Relaxed structures: ScTaC2

The amount of B in ScTaC2 was varied, by putting it in place of one C atom (next to 2 Sc and 4 Ta) in cells of 32, 16 and 8 atoms. In each cell the atoms and the lattice relaxed.

ScTaC2 (Pmmn), relaxed in LDA (GPAW):
{"group": "Pmmn", "origin": 2, "cell": {"a": 3.153, "b": 4.453, "c": 6.359}, "sites": [["C", "2a", 0.25, 0.25, 0.3807], ["C", "2a", 0.25, 0.25, 0.8587], ["Sc", "2b", 0.25, 0.75, 0.8761], ["Ta", "2b", 0.25, 0.75, 0.3732]]}

B substituting for C (next to 2 Sc and 4 Ta) in ScTaC2 (Pmmn), 6.25% B, relaxed in r2SCAN (VASP):
{"group": "Fmm2", "cell": {"a": 9.075, "b": 12.844, "c": 12.981}, "sites": [["B", "4a", 0, 0, 0.1907], ["C", "4a", 0, 0, 0.4283], ["C", "4a", 0, 0, 0.6911], ["C", "4a", 0, 0, 0.9273], ["C", "8c", 0, 0.2495, 0.6915], ["C", "8c", 0, 0.2499, 0.4282], ["C", "16e", 0.2495, 0.1253, 0.809], ["C", "16e", 0.2497, 0.1254, 0.5722], ["Sc", "8b", 0.25, 0.25, 0.4377], ["Sc", "8c", 0, 0.1249, 0.5622], ["Sc", "8c", 0, 0.1275, 0.06], ["Sc", "8d", 0.2497, 0, 0.9383], ["Ta", "8b", 0.25, 0.25, 0.1861], ["Ta", "8c", 0, 0.1247, 0.8135], ["Ta", "8c", 0, 0.1259, 0.3149], ["Ta", "8d", 0.2472, 0, 0.6867]]}

B substituting for C (next to 2 Sc and 4 Ta) in ScTaC2 (Pmmn), 6.25% B, relaxed in PBEsol (VASP):
{"group": "Fmm2", "cell": {"a": 9.006, "b": 12.745, "c": 12.857}, "sites": [["B", "4a", 0, 0, 0.1898], ["C", "4a", 0, 0, 0.4293], ["C", "4a", 0, 0, 0.6905], ["C", "4a", 0, 0, 0.9286], ["C", "8c", 0, 0.2497, 0.691], ["C", "8c", 0, 0.2499, 0.4293], ["C", "16e", 0.2495, 0.1253, 0.8096], ["C", "16e", 0.2497, 0.1253, 0.5711], ["Sc", "8b", 0.25, 0.25, 0.4378], ["Sc", "8c", 0, 0.1249, 0.5621], ["Sc", "8c", 0, 0.1276, 0.0598], ["Sc", "8d", 0.2498, 0, 0.9383], ["Ta", "8b", 0.25, 0.25, 0.1866], ["Ta", "8c", 0, 0.1248, 0.8132], ["Ta", "8c", 0, 0.1262, 0.3147], ["Ta", "8d", 0.2465, 0, 0.6869]]}

B substituting for C (next to 2 Sc and 4 Ta) in ScTaC2 (Pmmn), 12.5% B, relaxed in r2SCAN (VASP):
16
Lattice="3.2196 0 4.5492 3.2196 0 -4.5492 3.2196 6.4999 0" pbc="T T T"
Sc 3.248 0.779 -3.412
C 4.829 2.493 -3.412
Ta 4.829 2.425 -1.167
C 3.22 0.939 -1.137
C 3.22 4.02 -1.137
C 6.439 4.02 -1.137
Sc 4.829 5.695 -1.136
Sc 8.049 5.695 -1.138
Sc 3.191 0.779 1.137
B 4.829 2.479 1.137
Ta 3.204 4.092 1.137
Ta 6.455 4.092 1.137
C 4.829 5.572 1.137
C 8.049 5.554 1.137
C 3.22 0.939 3.412
Ta 4.829 2.425 3.442

B substituting for C (next to 2 Sc and 4 Ta) in ScTaC2 (Pmmn), 12.5% B, relaxed in PBEsol (VASP):
16
Lattice="3.1943 0 4.5156 3.1943 0 -4.5156 3.1943 6.4371 0" pbc="T T T"
Sc 3.223 0.769 -3.387
C 4.791 2.461 -3.387
Ta 4.791 2.407 -1.165
C 3.194 0.916 -1.129
C 3.194 3.987 -1.129
C 6.389 3.987 -1.129
Sc 4.791 5.642 -1.127
Sc 7.986 5.642 -1.131
Sc 3.166 0.769 1.129
B 4.791 2.445 1.129
Ta 3.178 4.051 1.129
Ta 6.405 4.051 1.129
C 4.791 5.532 1.129
C 7.986 5.516 1.129
C 3.194 0.916 3.387
Ta 4.791 2.407 3.423

B substituting for C (next to 2 Sc and 4 Ta) in ScTaC2 (Pmmn), 25% B, relaxed in r2SCAN (VASP):
8
Lattice="-3.2241 0 0 0 0 4.5711 0 6.55 0" pbc="T T T"
Sc 0 0.75 1.143
B -1.612 2.51 1.143
Ta 0 4.147 1.143
C -1.612 5.603 1.143
C 0 0.946 3.428
Ta -1.612 2.447 3.428
C 0 4.058 3.428
Sc -1.612 5.74 3.428

B substituting for C (next to 2 Sc and 4 Ta) in ScTaC2 (Pmmn), 25% B, relaxed in PBEsol (VASP):
8
Lattice="-3.1993 0 0 0 0 4.5372 0 6.4846 0" pbc="T T T"
Sc 0 0.74 1.134
B -1.6 2.474 1.134
Ta 0 4.104 1.134
C -1.6 5.559 1.134
C 0 0.925 3.403
Ta -1.6 2.428 3.403
C 0 4.023 3.403
Sc -1.6 5.685 3.403

B substituting for C (next to 2 Sc and 4 Ta) in ScTaC2 (Pmmn), 25% B, relaxed in LDA (GPAW):
8
Lattice="-3.1729 0 0 0 0 4.4982 0 6.426 0" pbc="T T T"
Sc 0 0.732 1.125
B -1.586 2.448 1.125
Ta 0 4.068 1.125
C -1.586 5.513 1.125
C 0 0.913 3.374
Ta -1.586 2.405 3.374
C 0 3.99 3.374
Sc -1.586 5.635 3.374
